Tetragonal Rb2K4Ni2O5 from first principles

The starting structure is that of Rb2K4Co2O5 (P42/mnm), with Co replaced by Ni.

Method
VASP relaxed the atoms and the lattice in PBE+U, with PBE PAW potentials (O, K_sv, Ni_pv, Rb_sv), a 520 eV cutoff, Gaussian smearing of 0.05 eV, U = 6.2 eV on Ni d and 4×4×2 k-points along the computed cell's own vectors. r2SCAN was run once at that geometry, with no U, from the same starting spins. The spins are collinear and spin–orbit coupling is left out, so no moment has an orbital part. An atom's moment is the part within a sphere round it, so the atoms' moments needn't add up to the cell's. In a test, such moments on V to Ni lay typically 0.2 to 0.4 μB from measured ordered moments. In a test, a search of spin orders like the one below ended with antiparallel spins for three in four known antiferromagnets, and with parallel ones for seven in eight ferromagnets.

Computing times, on virtual CPUs of a shared Intel Xeon server
Method | k-points | Work | Runs | Total CPU time
PBE+U (VASP) | 4×4×2 | 1 cell of 26 atoms, relaxed | 8 | 7.1 h
r2SCAN (VASP) | 4×4×2 | 1 cell of 26 atoms, fixed geometry | 1 | 2.5 h
A total includes any relaxation, mostly from another method's geometry, and further runs for band edges, spin states, other properties or references, whose cells and meshes can differ.

The PBE+U formation energy is against the pure elements, each relaxed by the same method but with no U on Ni. It includes the fitted corrections of Wang et al. (2021) that the Materials Project uses: −0.687 eV for each O and −2.541 eV for each Ni. In a test on known compounds, such values lay typically 0.05 eV per atom from measured enthalpies, and over 0.18 in one case of ten. It doesn't show whether the crystal is stable against other compounds.

Structure
The crystal is tetragonal (P42/mnm). Its 26-atom cell in extended XYZ format, in Å:
26
Lattice="6.7409 0 0 0 6.7409 0 0 0 11.8626" pbc="T T T"
O 0 0 5.931
O 3.37 3.37 0
O 1.936 1.936 4.299
O 4.805 4.805 4.299
O 1.936 1.936 7.563
O 5.307 1.434 10.231
O 1.434 5.307 10.231
O 1.434 5.307 1.632
O 4.805 4.805 7.563
O 5.307 1.434 1.632
K 0 3.37 2.966
K 0 3.37 8.897
K 3.37 3.37 9.215
K 0 0 3.284
K 0 0 8.579
K 3.37 3.37 2.648
K 3.37 0 2.966
K 3.37 0 8.897
Ni 4.699 2.042 0
Ni 1.329 1.329 5.931
Ni 5.412 5.412 5.931
Ni 2.042 4.699 0
Rb 5.518 5.518 0
Rb 4.593 2.148 5.931
Rb 2.148 4.593 5.931
Rb 1.223 1.223 0

Spin moments in μB, in the same order of atoms:
PBE+U: 0.00 0.00 0.11 −0.11 0.11 0.11 −0.11 −0.11 −0.11 0.11 0.00 0.00 0.00 0.00 0.00 0.00 0.00 0.00 1.60 1.60 −1.60 −1.60 0.00 0.00 0.00 0.00
r2SCAN: 0.00 0.00 0.18 −0.18 0.18 0.18 −0.18 −0.18 −0.18 0.18 0.00 0.00 0.00 0.00 0.00 0.00 0.00 0.00 1.37 1.37 −1.37 −1.37 0.00 0.00 0.00 0.00

Results
Net spin moment of the 26-atom cell: PBE+U gives 0.00 μB, r2SCAN gives 0.00 μB
Formation energy: PBE+U gives −1.285 eV/atom
Volume: PBE+U gives 20.73 Å³ per atom

In PBE+U the state given has antiparallel spins that cancel, and a gap at the computed k-points. Its spins started with sizes of 3 μB on Ni. The crystal was first relaxed from a start with parallel spins, and two other patterns of signs were then tried at that geometry. The lower lay 56 meV per atom of Ni below the first state, so it was relaxed in its turn and is the one given. The first had parallel spins, with a net moment of 8.00 μB for this cell. An order that wasn't tried may lie lower. The relaxation kept the symmetry of the atoms and their starting spins. Any distortions of under 0.02 Å were then averaged out.